Relaxed structures: HfZrNb2O8

Biaxial strain was applied to HfZrNb2O8 in the (001) plane. Positive strain is tensile. The atoms and the rest of the lattice relaxed, so that the only stress is the imposed one.

HfZrNb2O8 (P-4m2), -2% biaxial strain in the (001) plane, relaxed in PBE (VASP):
{"group": "P-4m2", "cell": {"a": 3.514, "c": 10.44}, "sites": [["Hf", "1c", 0.5, 0.5, 0.5], ["Nb", "2e", 0, 0, 0.2508], ["O", "2g", 0, 0.5, 0.1018], ["O", "2g", 0, 0.5, 0.3469], ["O", "2g", 0, 0.5, 0.5997], ["O", "2g", 0, 0.5, 0.8446], ["Zr", "1b", 0.5, 0.5, 0]]}

HfZrNb2O8 (P-4m2), -1% biaxial strain in the (001) plane, relaxed in PBE (VASP):
{"group": "P-4m2", "cell": {"a": 3.55, "c": 10.378}, "sites": [["Hf", "1c", 0.5, 0.5, 0.5], ["Nb", "2e", 0, 0, 0.2508], ["O", "2g", 0, 0.5, 0.1012], ["O", "2g", 0, 0.5, 0.3464], ["O", "2g", 0, 0.5, 0.5992], ["O", "2g", 0, 0.5, 0.8443], ["Zr", "1b", 0.5, 0.5, 0]]}

HfZrNb2O8 (P-4m2), +1% biaxial strain in the (001) plane, relaxed in PBE (VASP):
{"group": "P-4m2", "cell": {"a": 3.622, "c": 10.273}, "sites": [["Hf", "1c", 0.5, 0.5, 0.5], ["Nb", "2e", 0, 0, 0.2507], ["O", "2g", 0, 0.5, 0.1001], ["O", "2g", 0, 0.5, 0.3453], ["O", "2g", 0, 0.5, 0.5981], ["O", "2g", 0, 0.5, 0.8434], ["Zr", "1b", 0.5, 0.5, 0]]}

HfZrNb2O8 (P-4m2), +2% biaxial strain in the (001) plane, relaxed in PBE (VASP):
{"group": "P-4m2", "cell": {"a": 3.658, "c": 10.23}, "sites": [["Hf", "1c", 0.5, 0.5, 0.5], ["Nb", "2e", 0, 0, 0.2506], ["O", "2g", 0, 0.5, 0.0994], ["O", "2g", 0, 0.5, 0.3446], ["O", "2g", 0, 0.5, 0.5974], ["O", "2g", 0, 0.5, 0.8428], ["Zr", "1b", 0.5, 0.5, 0]]}

HfZrNb2O8 (P-4m2), +2% biaxial strain in the (001) plane, other dimensions held, relaxed in PBE (VASP):
{"group": "P-4m2", "cell": {"a": 3.658, "c": 10.322}, "sites": [["Hf", "1c", 0.5, 0.5, 0.5], ["Nb", "2e", 0, 0, 0.2507], ["O", "2g", 0, 0.5, 0.0979], ["O", "2g", 0, 0.5, 0.3431], ["O", "2g", 0, 0.5, 0.5959], ["O", "2g", 0, 0.5, 0.8413], ["Zr", "1b", 0.5, 0.5, 0]]}
